Pb4ZnS5 (I4)

Pb4ZnS5 was built from Pb4CdS5 (I4) by replacing Cd by Zn.

Method
The geometry is from HSE06 (VASP, 450 eV cutoff) under symmetry constraints. Single-point runs followed with the hybrid B1WC (VASP). Values from r2SCAN (VASP) and the machine-learned potential PET-OMAD-S follow a separate relaxation.

Computing times, on virtual CPUs of a shared Intel Xeon server
Method | k-points | One run
HSE06 (VASP) | 3×3×3 | 7 min on 16 CPUs
r2SCAN (VASP) | 5×5×5 | 4.7 min on 4 CPUs
LAK (VASP) | 5×5×5 | 3.7 min on 8 CPUs
B1WC (VASP) | 3×3×3 | 3.3 min on 16 CPUs
PET-OMAD-S | n/a | under 1 s on 1 CPU
One run is the wall time to compute the 10-atom cell from scratch, at fixed geometry with those k-points, plus any analysis of its bands, orbitals and charges, which differs between methods. Semilocal runs correct the energies, forces and stresses of HSE06 (VASP) for a coarse k-mesh, and a single run's time leaves them out.

A machine-learned potential finds that this structure, once disturbed, distorts and gains at least 19 meV per atom. The B1WC k-mesh misses a band edge, which was reached by a step of 0.61 eV along the r2SCAN bands. Spin-orbit coupling is left out of the properties listed below, though the crystal holds Pb. The formation energy's elemental references include the S8 molecule. B1WC is a global hybrid on the Wu-Cohen GGA, made for ferroelectric oxides. The HSE06 k-mesh is coarse, which can put its gap about 0.05 eV off.

Structure
Tetragonal, I4 (No. 79), with a = 9.143 Å, c = 5.978 Å
S 2a (0, 0, 0.047), 8c (0.403, 0.239, 0.017)
Zn 2a (0, 0, 0.445)
Pb 8c (0.396, 0.203, 0.493)

Zn has 5 S at 2.38 to 2.58 Å; Pb has 6 S at 2.79 to 3.29 Å.

Properties
Band gap (eV): HSE06 gives 1.66, r2SCAN gives 1.39, B1WC gives 1.83
Formation energy (eV/atom): HSE06 gives −0.540, r2SCAN gives −0.648, PET-OMAD-S gives −0.527
Volume per atom (Å³): HSE06 gives 24.99, r2SCAN gives 24.97, PET-OMAD-S gives 23.97
Harmonic-mean electron mass (m_e): HSE06 gives 0.270, r2SCAN gives 0.282
Highest TO phonon at Γ (cm⁻¹): PET-OMAD-S gives 235

In HSE06 the gap is indirect. PBEsol in the program VASP disagrees on the band gap, giving 0.90 eV.

Stability
At 0 K, PBEsol in the program VASP finds it unstable, with imaginary vibration at the zone centre (down to 31i cm⁻¹).